Crystal record: Mn5Ru (P-62m)

Mn5Ru was built from Mn5Co (P-62m) by replacing Co by Ru.

How was it computed?
The geometry is from r2SCAN (VASP, 500 eV cutoff) under symmetry constraints. Single-point runs followed with RPA@r2SCAN (VASP). Values from PBEsol (Quantum ESPRESSO) follow a separate relaxation.

Computing times, on virtual CPUs of a shared Intel Xeon server
Method | k-points | One run
r2SCAN (VASP) | 10×10×9 | not given
r2SCAN (GPAW) | 10×10×9 | 2.4 min on 8 CPUs
PBEsol (Quantum ESPRESSO) | 10×10×9 | not given
MS-B86bl (VASP) | 10×10×9 | not given
r2SCAN+rVV10 (VASP) | 10×10×9 | not given
RPA@r2SCAN (VASP) | n/a | not given
One run is the wall time to compute the 6-atom cell from scratch, at fixed geometry with those k-points, plus any analysis of its bands, orbitals and charges, which differs between methods. The RPA's time for a cell covers about twenty starts of its program, on the primitive cell and several k-meshes, which count as one run.

The properties listed below are for a state with no moment on Mn. The formation energy's elemental references include antiferromagnetic fcc Mn. The RPA's numerical error is about 5 meV per atom in a crystal with a clear gap and 15 in one without, or at times three times that, so it doesn't resolve smaller differences. Its formation energies count from magnetic elements whose own energies can be 0.1 to 0.2 eV per atom off. The density of states is a broadened average over interpolated bands, and can be 20% or more from the value at the Fermi level itself.

Where are the atoms?
The crystal is hexagonal (P-62m). Its primitive cell in fractional coordinates:
a, b, c = 4.356, 4.356, 4.013 Å; α, β, γ = 90°, 90°, 120°
Mn 0.3333 0.6667 0
Mn 0.6667 0.3333 0
Mn 0.344 0 0.5
Mn 0.656 0.656 0.5
Mn 0 0.344 0.5
Ru 0 0 0

What does the calculation predict?
Method | Formation energy (eV/atom) | Volume per atom (Å³) | Density of states at E_F (states/eV per atom)
r2SCAN | 0.446 | 10.99 | 1.21
PBEsol | −0.015 | 10.87 | 1.23
RPA@r2SCAN | −0.002 | n/a | n/a

It has no band gap in r2SCAN, and the states at the Fermi level are mainly Mn d. The hybrid HSE06 in the program VASP has no result, as it failed a test of convergence.

What is known of its stability?
At 0 K, the machine-learned potential PET-OMat-S finds no imaginary vibration in a supercell of 48 atoms. In r2SCAN it is unstable against its elements.